Computed properties of BaCo2O6 (P-31m)

BaCo2O6 was derived from BaIr2O6 (P-31m) by replacing Ir by Co.

Our DFT code relaxed the cell in r2SCAN, with our DFT code's soft PAW datasets, plane waves to 500 eV, Gaussian smearing of 0.1 eV. That geometry also served for PBEsol+SOC (VASP). A copy was also relaxed with PBEsol (our DFT code).

Computing times, on virtual CPUs of a shared AMD EPYC server
Method | k-points | One run
r2SCAN (our DFT code) | 7×7×6 | 52 s on 1 CPU
PBEsol (our DFT code) | 7×7×6 | 40 s on 1 CPU
PBEsol+SOC (VASP) | 7×7×6 | not given
mBEEF (VASP) | 7×7×6 | not given
HSE06 (our DFT code) | 7×7×6 | 76 s on 8 CPUs
PBEsol+DMFT (w2dynamics) | 8×8×6 | not given
One run is the wall time to compute the 9-atom cell from scratch, at fixed geometry with those k-points, plus any analysis of its bands, orbitals and charges, which differs between methods. DMFT's k-points and times are for primitive cells, which can have fewer atoms, and one run covers its bands and all the iterations of its loop.

r2SCAN often misses the gap of magnetic compounds like this one. The density of states is a broadened average over interpolated bands, and can be 20% or more from the value at the Fermi level itself. Bulk BaCo2O6 was computed with parallel spins. At its relaxed geometry under PBEsol, the lower of two antiparallel starts ends within 15 meV per magnetic atom, so the true order is left open.

Trigonal, P-31m (No. 162), with a = 4.873 Å, c = 5.767 Å
O 6k (0, 0.3906, 0.321)
Ba 1a (0, 0, 0)
Co 2d (1/3, 2/3, 1/2)

Property | Method and value
Formation energy (eV/atom) | r2SCAN gives −1.420, PBEsol gives −1.342
Spin moment per atom (μB) | r2SCAN gives 0.44, PBEsol gives 0.44, PBEsol+SOC gives 0.44
Volume per atom (Å³) | r2SCAN gives 13.18, PBEsol gives 13.01
Bulk modulus (GPa) | PBEsol gives 107
Density of states within 0.4 eV of E_F (states/eV per atom) | r2SCAN gives 0.38, PBEsol gives 0.54, PBEsol+SOC gives 0.54
Shear modulus (GPa) | PBEsol gives 40

It has no band gap in r2SCAN, and the states at the Fermi level are mainly O p and Co d. LDA in the program VASP disagrees on the spin moment per atom, giving 0.00 μB. Dynamical mean-field theory (PBEsol+DMFT in w2dynamics; U = 8.1 eV and J = 0.88 eV on Co d; a static U of 8 eV on O p) describes the paramagnet at 600 K. Such results depend on U and J, and some true Mott insulators stay metals. The paramagnet is a metal whose quasiparticles are damped, so its mass enhancement is rough. It has a mass enhancement of 2.2 and unscreened d moments of up to 1.1 μB.

At 0 K, r2SCAN finds no imaginary vibration at the zone centre, though the hybrid HSE06 in our DFT code finds it unstable, with imaginary vibration at the zone centre (down to 198i cm⁻¹).